Relaxed structures: GaP

The amount of Re in GaP was varied, by putting it in place of one Ga atom in cells of 36, 16 and 8 atoms. In each cell the atoms and the lattice relaxed.

Re substituting for Ga in GaP (P63mc), 5.56% Re, relaxed in r2SCAN (VASP):
{"group": "R3m", "cell": {"a": 11.518, "c": 19.008}, "sites": [["Ga", "3a", 0, 0, 0.4449], ["Ga", "3a", 0, 0, 0.7781], ["Ga", "9b", 0.1108, 0.2217, 0.2774], ["Ga", "9b", 0.111, 0.5555, 0.6111], ["Ga", "9b", 0.1111, 0.2222, 0.6114], ["Ga", "18c", 0.0001, 0.3329, 0.7781], ["P", "3a", 0, 0, 0.2318], ["P", "3a", 0, 0, 0.5693], ["P", "3a", 0, 0, 0.9024], ["P", "9b", 0.1086, 0.2172, 0.0699], ["P", "9b", 0.1108, 0.2217, 0.4022], ["P", "9b", 0.1109, 0.2219, 0.7359], ["P", "18c", 0.0002, 0.3331, 0.5693], ["Re", "3a", 0, 0, 0.1091]]}

Re substituting for Ga in GaP (P63mc), 5.56% Re, relaxed in PBEsol (VASP):
{"group": "R3m", "cell": {"a": 11.488, "c": 18.948}, "sites": [["Ga", "3a", 0, 0, 0.445], ["Ga", "3a", 0, 0, 0.7783], ["Ga", "9b", 0.1107, 0.2215, 0.2773], ["Ga", "9b", 0.111, 0.5555, 0.6112], ["Ga", "9b", 0.111, 0.2221, 0.6115], ["Ga", "18c", 0.0002, 0.3329, 0.7781], ["P", "3a", 0, 0, 0.2311], ["P", "3a", 0, 0, 0.5693], ["P", "3a", 0, 0, 0.9025], ["P", "9b", 0.1083, 0.2166, 0.0701], ["P", "9b", 0.1108, 0.2216, 0.4022], ["P", "9b", 0.1109, 0.2218, 0.7359], ["P", "18c", 0.0001, 0.3331, 0.5693], ["Re", "3a", 0, 0, 0.1091]]}

Re substituting for Ga in GaP (P63mc), 12.5% Re, relaxed in r2SCAN (VASP):
16
Lattice="-3.8407 0.0038 -6.331 3.8407 0.0038 -6.331 -3.8407 -6.647 0.004" pbc="T T T"
P -3.841 -4.413 -10.357
P -1.921 -1.099 -10.288
Ga -1.923 -5.525 -9.498
Ga 0 -2.205 -9.493
P -5.798 -5.514 -7.109
P -1.883 -5.514 -7.109
P 0 -2.27 -7.112
P -3.841 -2.217 -7.124
Re 0 -4.442 -6.353
Ga -3.841 -4.421 -6.316
Ga -1.925 -1.115 -6.322
Ga 1.925 -1.115 -6.322
P -3.841 -4.424 -3.96
P -1.92 -1.102 -3.957
Ga -1.917 -5.529 -3.167
Ga 0 -2.206 -3.159

Re substituting for Ga in GaP (P63mc), 12.5% Re, relaxed in PBEsol (VASP):
16
Lattice="-3.8378 0.0077 -6.3035 3.8378 0.0077 -6.3035 -3.8378 -6.625 0.0081" pbc="T T T"
P -3.838 -4.384 -10.325
P -1.918 -1.088 -10.24
Ga -1.924 -5.495 -9.454
Ga 0 -2.191 -9.448
P -5.793 -5.488 -7.07
P -1.883 -5.488 -7.07
P 0 -2.276 -7.072
P -3.838 -2.204 -7.092
Ga -3.838 -4.4 -6.284
Re 0 -4.438 -6.327
Ga -1.921 -1.113 -6.297
Ga 1.921 -1.113 -6.297
P -3.838 -4.406 -3.937
P -1.92 -1.095 -3.936
Ga -1.913 -5.503 -3.151
Ga 0 -2.187 -3.146

Re substituting for Ga in GaP (P63mc), 25% Re, relaxed in r2SCAN (VASP):
8
Lattice="3.8067 0 0 -1.9034 3.2967 0 0 0 12.6904" pbc="T T T"
P 0 2.198 2.29
Ga 1.903 1.099 3.172
P 1.903 1.099 5.544
Ga 0 2.198 6.358
P 0 2.198 8.731
Ga 1.903 1.099 9.546
P 1.903 1.099 11.954
Re 0 2.198 12.66

Re substituting for Ga in GaP (P63mc), 25% Re, relaxed in PBEsol (VASP):
8
Lattice="3.7952 0 0 -1.8976 3.2867 0 0 0 12.6483" pbc="T T T"
P 0 2.191 2.274
Ga 1.898 1.096 3.16
P 1.898 1.096 5.524
Ga 0 2.191 6.338
P 0 2.191 8.705
Ga 1.898 1.096 9.52
P 1.898 1.096 11.92
Re 0 2.191 12.613

Re substituting for Ga in GaP (P63mc), 25% Re, relaxed in LDA (Quantum ESPRESSO):
8
Lattice="3.7633 0 0 -1.8816 3.2591 0 0 0 12.5527" pbc="T T T"
P 0 2.173 2.256
Ga 1.882 1.086 3.139
P 1.882 1.086 5.482
Ga 0 2.173 6.291
P 0 2.173 8.638
Ga 1.882 1.086 9.448
P 1.882 1.086 11.828
Re 0 2.173 12.517
